Relaxed structures: TaNbCN

The Ta and Nb atoms of TaNbCN were arranged in different patterns on the sites that they share. All patterns used one cell of 16 atoms with 8 of these sites, and the atoms and the lattice relaxed.

TaNbCN (P-1), relaxed in r2SCAN (VASP):
{"group": "P-1", "cell": {"a": 3.149, "b": 5.45, "c": 5.467, "alpha": 80.27, "beta": 73.27, "gamma": 89.97}, "sites": [["C", "2i", 0.2503, 0.2418, 0.4992], ["N", "1c", 0, 0.5, 0], ["N", "1d", 0.5, 0, 0], ["Nb", "2i", 0.3618, 0.6193, 0.2765], ["Ta", "2i", 0.1329, 0.8732, 0.7346]]}

TaNbCN (P-1), relaxed in PBEsol (VASP):
{"group": "P-1", "cell": {"a": 3.129, "b": 5.413, "c": 5.426, "alpha": 80.31, "beta": 73.27, "gamma": 89.96}, "sites": [["C", "2i", 0.2503, 0.2446, 0.4992], ["N", "1c", 0, 0.5, 0], ["N", "1d", 0.5, 0, 0], ["Nb", "2i", 0.3637, 0.6205, 0.2725], ["Ta", "2i", 0.1322, 0.8741, 0.7361]]}

TaNbCN (C2), relaxed in r2SCAN (VASP):
{"group": "C2", "cell": {"a": 10.906, "b": 6.294, "c": 5.466, "beta": 109.45}, "sites": [["C", "2a", 0, 0.2492, 0], ["C", "2a", 0, 0.7612, 0], ["C", "4c", 0.2481, 0.0048, 0.0007], ["N", "2b", 0, 0.0111, 0.5], ["N", "2b", 0, 0.4979, 0.5], ["N", "4c", 0.2481, 0.2552, 0.5023], ["Nb", "4c", 0.1203, 0.5065, 0.2239], ["Nb", "4c", 0.1281, 0.7529, 0.7702], ["Ta", "4c", 0.1234, 0.0039, 0.2343], ["Ta", "4c", 0.1287, 0.2569, 0.7712]]}

TaNbCN (C2), relaxed in PBEsol (VASP):
{"group": "C2", "cell": {"a": 10.839, "b": 6.253, "c": 5.424, "beta": 109.46}, "sites": [["C", "2a", 0, 0.2511, 0], ["C", "2a", 0, 0.7592, 0], ["C", "4c", 0.2488, 0.0049, 0.0008], ["N", "2b", 0, 0.0104, 0.5], ["N", "2b", 0, 0.4988, 0.5], ["N", "4c", 0.2482, 0.2551, 0.5016], ["Nb", "4c", 0.121, 0.5063, 0.2278], ["Nb", "4c", 0.1275, 0.7535, 0.7673], ["Ta", "4c", 0.1234, 0.004, 0.236], ["Ta", "4c", 0.1283, 0.2563, 0.7688]]}

TaNbCN (Cm), relaxed in r2SCAN (VASP):
{"group": "Cm", "cell": {"a": 10.906, "b": 6.29, "c": 5.468, "beta": 109.38}, "sites": [["C", "2a", 0.257, 0, 0.5015], ["C", "2a", 0.2571, 0.5, 0.5027], ["C", "4b", 0.0038, 0.2503, 0.5012], ["N", "2a", 0.0005, 0.5, 0.9958], ["N", "2a", 0.0045, 0, 0.9915], ["N", "4b", 0.2561, 0.2433, 0.996], ["Nb", "2a", 0.1271, 0.5, 0.7283], ["Nb", "2a", 0.3831, 0.5, 0.2683], ["Nb", "4b", 0.1336, 0.2519, 0.2724], ["Ta", "2a", 0.1261, 0, 0.7259], ["Ta", "2a", 0.3841, 0, 0.2688], ["Ta", "4b", 0.3767, 0.2512, 0.7311]]}

TaNbCN (Cm), relaxed in PBEsol (VASP):
{"group": "Cm", "cell": {"a": 10.842, "b": 6.251, "c": 5.425, "beta": 109.43}, "sites": [["C", "2a", 0.2562, 0.5, 0.5012], ["C", "2a", 0.2564, 0, 0.5011], ["C", "4b", 0.0043, 0.2502, 0.5008], ["N", "2a", 0.0011, 0.5, 0.9962], ["N", "2a", 0.0046, 0, 0.9928], ["N", "4b", 0.256, 0.2442, 0.9967], ["Nb", "2a", 0.1276, 0.5, 0.7313], ["Nb", "2a", 0.3828, 0.5, 0.2663], ["Nb", "4b", 0.133, 0.251, 0.2691], ["Ta", "2a", 0.1267, 0, 0.7293], ["Ta", "2a", 0.3835, 0, 0.267], ["Ta", "4b", 0.3772, 0.251, 0.7328]]}

TaNbCN (P21/m), relaxed in r2SCAN (VASP):
{"group": "P2_1/m", "cell": {"a": 5.46, "b": 3.145, "c": 5.463, "beta": 109.33}, "sites": [["C", "2e", 0.2436, 0.25, 0.4993], ["N", "2e", 0.2423, 0.75, 0.9975], ["Nb", "2e", 0.4926, 0.75, 0.7253], ["Ta", "2e", 0.0078, 0.75, 0.2673]]}

TaNbCN (P21/m), relaxed in PBEsol (VASP):
{"group": "P2_1/m", "cell": {"a": 5.424, "b": 3.125, "c": 5.425, "beta": 109.38}, "sites": [["C", "2e", 0.2459, 0.25, 0.4993], ["N", "2e", 0.2438, 0.75, 0.9978], ["Nb", "2e", 0.4935, 0.75, 0.7289], ["Ta", "2e", 0.0062, 0.75, 0.2659]]}
